Crystal record: Bi8SeS5Te6 (Pm)

This crystal was modelled from Bi4Se3Te3 (R3m) by replacing 83.3% of the Se by S in an ordered pattern.

How was it computed?
Structure relaxed by rev-vdW-DF2 in the program VASP. Also run on that structure: the hybrid HSE06+D3(BJ) (VASP).

Computing times, on virtual CPUs of a shared Intel Xeon server
Method | k-points | One run
rev-vdW-DF2 (VASP) | 5×3×1 | 3.5 min on 6 CPUs
HSE06+D3(BJ) (VASP) | 3×2×1 | 4.7 min on 16 CPUs
One run is the wall time to compute the 20-atom cell from scratch, at fixed geometry with those k-points, plus any analysis of its bands, orbitals and charges, which differs between methods.

Spin-orbit coupling is left out of the properties listed below, though the crystal holds Bi and Te. The formation energy's elemental references include the S8 molecule.

Where are the atoms?
The crystal is monoclinic (Pm). Its primitive cell in extended XYZ format, in Å:
20
Lattice="4.2273 0 0 0 -7.3216 -0.0034 0 -2.4495 -19.6608" pbc="T T T"
S 2.114 -3.665 -17.91
S 0 -7.337 -17.905
S 0 -4.893 -4.688
S 2.114 -6.095 -7.825
S 0 -2.455 -7.794
Se 2.114 -1.211 -4.518
Te 2.114 -3.659 -11.406
Te 0 -7.328 -11.401
Te 2.114 -6.089 -1.846
Te 0 -2.461 -1.832
Te 2.114 -6.108 -14.352
Te 0 -2.449 -14.346
Bi 0 -7.326 -0.046
Bi 2.114 -3.669 -0.015
Bi 2.114 -3.685 -6.055
Bi 0 -7.288 -6.056
Bi 0 -4.882 -9.583
Bi 2.114 -1.23 -9.577
Bi 0 -4.884 -16.176
Bi 2.114 -8.549 -16.174

What does the calculation predict?
Property | rev-vdW-DF2 | HSE06+D3(BJ)
Band gap (eV) | 0.25 | 0.60
Formation energy (eV/atom) | −0.355 | n/a
Volume per atom (Å³) | 30.42 | n/a

The rev-vdW-DF2 gap is so narrow that the bands may be crossed or inverted.

What is known of its stability?
At 0 K, the machine-learned potential PET-MAD-S 1.6+D3(BJ) finds no imaginary vibration in a supercell of 40 atoms.